Hf2Ta2Fe2C (I-4m2)

The starting structure is that of Ti2Nb2Ni2C (I-4m2), with Ni replaced by Fe, Nb replaced by Ta, and Ti replaced by Hf.

VASP relaxed the atoms and the lattice in PBE, with PBE PAW potentials (C, Fe_pv, Hf_pv, Ta_pv), a 520 eV cutoff, Gaussian smearing of 0.1 eV and 4×4×4 k-points along the computed cell's own vectors. The spins are collinear and spin–orbit coupling is left out, so no moment has an orbital part. An atom's moment is the part within a sphere round it, so the atoms' moments needn't add up to the cell's. In a test, a search of spin orders like the one below ended with antiparallel spins for three in four known antiferromagnets, and with parallel ones for seven in eight ferromagnets.

Computing times, on virtual CPUs of a shared Intel Xeon server
Method | k-points | Work | Runs | Total CPU time
PBE (VASP) | 4×4×4 | 1 cell of 28 atoms, relaxed | 7 | 20 h
A total includes any relaxation, mostly from another method's geometry, and further runs for band edges, spin states, other properties or references, whose cells and meshes can differ.

The PBE formation energy is against the pure elements, each relaxed by the same method, and has no fitted corrections. In a test on known compounds, such values lay typically 0.05 eV per atom from measured enthalpies, and over 0.18 in one case of ten. It doesn't show whether the crystal is stable against other compounds.

Net spin moment of the 28-atom cell: PBE gives 0.04 μB
Formation energy: PBE gives −0.339 eV/atom
Volume: PBE gives 14.89 Å³ per atom

In PBE the state given has no atom with a moment of 0.1 μB or more, and no gap or one of under 0.1 eV. Its spins started with sizes of 3 μB on Fe. The crystal was first relaxed from a start with parallel spins, and two other patterns of signs were then tried at that geometry. The first state is the one given. The nearest other had antiparallel spins that cancel, and lay within 1 meV per atom of Fe of it, above or below. So small a difference leaves the true order open. The relaxation kept the symmetry of the atoms and their starting spins. Any distortions of under 0.02 Å were then averaged out.

The crystal is tetragonal (I-4m2). Its 28-atom cell in POSCAR format:
Hf2Ta2Fe2C
1.0
-4.1776 4.1776 5.9707
4.1776 -4.1776 5.9707
4.1776 4.1776 -5.9707
C Fe Hf Ta
4 8 8 8
Direct
0.3699 0.6203 0.2503
0.3797 0.6301 0.7497
0.8804 0.6301 0.2503
0.3699 0.1196 0.7497
0.0887 0.9151 0.8265
0.0849 0.9113 0.1735
0.7378 0.9113 0.8265
0.0887 0.2622 0.1735
0.6684 0.3426 0.6742
0.6574 0.3316 0.3258
0.0057 0.3316 0.6742
0.6684 0.9943 0.3258
0.8768 0.1283 0.2516
0.8717 0.1232 0.7484
0.3748 0.1232 0.2516
0.8768 0.6252 0.7484
0.3138 0.6862 0
0.6862 0.3138 0
0.6862 0.6862 0.3723
0.3138 0.3138 0.6277
0.6902 0.6902 0
0.3098 0.3098 0
0.4374 0.5626 0.5
0.0626 0.9374 0.5
0.0626 0.5626 0.1252
0.4374 0.9374 0.8748
0.0721 0.5721 0.5
0.4279 0.9279 0.5

Spin moments in μB, in the same order of atoms:
PBE: 0.00 0.00 0.00 0.00 −0.03 −0.03 −0.03 −0.03 0.04 0.04 0.04 0.04 0.00 0.00 0.00 0.00 0.00 0.00 0.00 0.00 0.00 0.00 0.00 0.00 0.00 0.00 0.00 0.00